Relaxed structures: InSb

In InSb, every Sb atom was replaced by P, As or Bi. Each began in the structure of InSb, and the atoms and the lattice relaxed within its symmetry.

InSb (P63mc), relaxed in revPBE (GPAW):
{"group": "P6_3mc", "cell": {"a": 4.702, "c": 7.735}, "sites": [["In", "2b", "1/3", "2/3", 0.0122], ["Sb", "2b", "1/3", "2/3", 0.6378]]}

InSb (P63mc), relaxed in PBEsol (SIESTA):
{"group": "P6_3mc", "cell": {"a": 4.621, "c": 7.601}, "sites": [["In", "2b", "1/3", "2/3", 0.0121], ["Sb", "2b", "1/3", "2/3", 0.6379]]}

InBi (P63mc), relaxed in PBE (VASP):
{"group": "P6_3mc", "cell": {"a": 4.836, "c": 7.941}, "sites": [["Bi", "2b", "1/3", "2/3", 0.6375], ["In", "2b", "1/3", "2/3", 0.0125]]}

InBi (P63mc), relaxed in revPBE (GPAW):
{"group": "P6_3mc", "cell": {"a": 4.866, "c": 7.988}, "sites": [["Bi", "2b", "1/3", "2/3", 0.6375], ["In", "2b", "1/3", "2/3", 0.0125]]}

InBi (P63mc), relaxed in PBEsol (SIESTA):
{"group": "P6_3mc", "cell": {"a": 4.766, "c": 7.826}, "sites": [["Bi", "2b", "1/3", "2/3", 0.6376], ["In", "2b", "1/3", "2/3", 0.0124]]}

InBi (P63mc), held on the lattice of InSb, relaxed in PBE (VASP):
{"group": "P6_3mc", "cell": {"a": 4.681, "c": 7.699}, "sites": [["Bi", "2b", "1/3", "2/3", 0.6379], ["In", "2b", "1/3", "2/3", 0.0121]]}
